Relaxed structures: ZrNi5As

One point defect at a time was put into ZrNi5As: Ni vacancy (12-fold site); As vacancy; Ni-on-Zr antisite. The perfect cell has 28 atoms. Its lattice was held, and the atoms relaxed.

A neutral Ni vacancy (12-fold site) in ZrNi5As (P4/mmm), 28-atom cell, relaxed in r2SCAN:
{"group": "I4/mmm", "cell": {"a": 7.469, "c": 13.109}, "sites": [["As", "4d", 0, 0.5, 0.25], ["As", "4e", 0, 0, 0.2504], ["Ni", "2a", 0, 0, 0], ["Ni", "4c", 0, 0.5, 0], ["Ni", "16n", 0, 0.2496, 0.1404], ["Ni", "16n", 0, 0.2524, 0.3554], ["Zr", "8h", 0.2434, 0.2434, 0.5]]}

A neutral Ni vacancy (12-fold site) in ZrNi5As (P4/mmm), 28-atom cell, relaxed in PBEsol:
{"group": "I4/mmm", "cell": {"a": 7.442, "c": 13.008}, "sites": [["As", "4d", 0, 0.5, 0.25], ["As", "4e", 0, 0, 0.2499], ["Ni", "2a", 0, 0, 0], ["Ni", "4c", 0, 0.5, 0], ["Ni", "16n", 0, 0.2497, 0.1403], ["Ni", "16n", 0, 0.2521, 0.3553], ["Zr", "8h", 0.2432, 0.2432, 0.5]]}

A neutral As vacancy in ZrNi5As (P4/mmm), 28-atom cell, relaxed in r2SCAN:
{"group": "I4/mmm", "cell": {"a": 7.469, "c": 13.109}, "sites": [["As", "2a", 0, 0, 0], ["As", "4c", 0, 0.5, 0], ["Ni", "4d", 0, 0.5, 0.25], ["Ni", "4e", 0, 0, 0.2527], ["Ni", "16n", 0, 0.2429, 0.3936], ["Ni", "16n", 0, 0.2499, 0.1067], ["Zr", "8f", 0.25, 0.25, 0.25]]}

A neutral As vacancy in ZrNi5As (P4/mmm), 28-atom cell, relaxed in PBEsol:
{"group": "I4/mmm", "cell": {"a": 7.442, "c": 13.008}, "sites": [["As", "2a", 0, 0, 0], ["As", "4c", 0, 0.5, 0], ["Ni", "4d", 0, 0.5, 0.25], ["Ni", "4e", 0, 0, 0.2523], ["Ni", "16n", 0, 0.2419, 0.3941], ["Ni", "16n", 0, 0.2501, 0.1067], ["Zr", "8f", 0.25, 0.25, 0.25]]}

A neutral Ni-on-Zr antisite in ZrNi5As (P4/mmm), 28-atom cell, spin-polarized, relaxed in r2SCAN:
{"group": "I4/mmm", "cell": {"a": 7.469, "c": 13.109}, "sites": [["As", "8f", 0.25, 0.25, 0.25], ["Ni", "2a", 0, 0, 0], ["Ni", "8h", 0.2435, 0.2435, 0], ["Ni", "16n", 0, 0.2395, 0.1383], ["Ni", "16n", 0, 0.2512, 0.3573], ["Zr", "2b", 0, 0, 0.5], ["Zr", "4c", 0, 0.5, 0]]}

A neutral Ni-on-Zr antisite in ZrNi5As (P4/mmm), 28-atom cell, spin-polarized, relaxed in PBEsol:
{"group": "I4/mmm", "cell": {"a": 7.442, "c": 13.008}, "sites": [["As", "8f", 0.25, 0.25, 0.25], ["Ni", "2a", 0, 0, 0], ["Ni", "8h", 0.2436, 0.2436, 0], ["Ni", "16n", 0, 0.2392, 0.1383], ["Ni", "16n", 0, 0.2512, 0.3572], ["Zr", "2b", 0, 0, 0.5], ["Zr", "4c", 0, 0.5, 0]]}
